Relaxed structures: CaLaIrPt

In CaLaIrPt, every La atom was replaced by Sc or Gd. Each began in the structure of CaLaIrPt, and the atoms and the lattice relaxed within its symmetry.

CaLaIrPt (Amm2), relaxed in r2SCAN (VASP):
{"group": "Amm2", "cell": {"a": 4.205, "b": 4.032, "c": 11.084}, "sites": [["Ca", "2a", 0, 0, 0.0015], ["Ir", "2a", 0, 0, 0.7212], ["La", "2b", 0.5, 0, 0.2859], ["Pt", "2b", 0.5, 0, 0.5623]]}

CaLaIrPt (Amm2), relaxed in TM (VASP):
{"group": "Amm2", "cell": {"a": 4.212, "b": 3.995, "c": 10.969}, "sites": [["Ca", "2a", 0, 0, 0.001], ["Ir", "2a", 0, 0, 0.7195], ["La", "2b", 0.5, 0, 0.2862], ["Pt", "2b", 0.5, 0, 0.5642]]}

CaLaIrPt (Amm2), relaxed in vdW-DF-C09 (SIESTA):
{"group": "Amm2", "cell": {"a": 4.177, "b": 3.959, "c": 10.933}, "sites": [["Ca", "2a", 0, 0, 0.0006], ["Ir", "2a", 0, 0, 0.7224], ["La", "2b", 0.5, 0, 0.2865], ["Pt", "2b", 0.5, 0, 0.5615]]}

CaScIrPt (Amm2), unstable to distortion according to a learned potential, relaxed in r2SCAN (VASP) (doubtful: it relaxed to a cell whose proportions differ from the given one's by over 8%):
{"group": "Amm2", "cell": {"a": 4.362, "b": 3.429, "c": 10.593}, "sites": [["Ca", "2a", 0, 0, 0.9953], ["Ir", "2a", 0, 0, 0.7295], ["Pt", "2b", 0.5, 0, 0.5652], ["Sc", "2b", 0.5, 0, 0.281]]}

CaScIrPt (Amm2), unstable to distortion according to a learned potential, relaxed in TM (VASP):
{"group": "Amm2", "cell": {"a": 4.498, "b": 3.187, "c": 10.626}, "sites": [["Ca", "2a", 0, 0, 0.9935], ["Ir", "2a", 0, 0, 0.7302], ["Pt", "2b", 0.5, 0, 0.5639], ["Sc", "2b", 0.5, 0, 0.2834]]}

CaScIrPt (Amm2), unstable to distortion according to a learned potential, relaxed in vdW-DF-C09 (SIESTA):
{"group": "Amm2", "cell": {"a": 4.477, "b": 3.163, "c": 10.562}, "sites": [["Ca", "2a", 0, 0, 0.9949], ["Ir", "2a", 0, 0, 0.7332], ["Pt", "2b", 0.5, 0, 0.5611], ["Sc", "2b", 0.5, 0, 0.2817]]}

CaGdIrPt (Amm2), spin-polarized, relaxed in r2SCAN (VASP):
{"group": "Amm2", "cell": {"a": 4.182, "b": 3.941, "c": 10.8}, "sites": [["Ca", "2a", 0, 0, 0.9985], ["Gd", "2b", 0.5, 0, 0.2865], ["Ir", "2a", 0, 0, 0.7217], ["Pt", "2b", 0.5, 0, 0.5642]]}

CaScIrPt (Amm2), held on the lattice of CaLaIrPt, relaxed in PBEsol (VASP):
{"group": "Amm2", "cell": {"a": 4.183, "b": 3.978, "c": 10.915}, "sites": [["Ca", "2a", 0, 0, 0.9928], ["Ir", "2a", 0, 0, 0.7216], ["Pt", "2b", 0.5, 0, 0.5804], ["Sc", "2b", 0.5, 0, 0.276]]}

CaScIrPt (Amm2), held on the lattice of CaLaIrPt, relaxed in r2SCAN (VASP):
{"group": "Amm2", "cell": {"a": 4.214, "b": 4.029, "c": 11.067}, "sites": [["Ca", "2a", 0, 0, 0.9923], ["Ir", "2a", 0, 0, 0.7212], ["Pt", "2b", 0.5, 0, 0.5824], ["Sc", "2b", 0.5, 0, 0.275]]}

CaScIrPt (Amm2), held on the lattice of CaLaIrPt, relaxed in TM (VASP):
{"group": "Amm2", "cell": {"a": 4.219, "b": 3.989, "c": 10.959}, "sites": [["Ca", "2a", 0, 0, 0.9932], ["Ir", "2a", 0, 0, 0.7203], ["Pt", "2b", 0.5, 0, 0.5809], ["Sc", "2b", 0.5, 0, 0.2765]]}
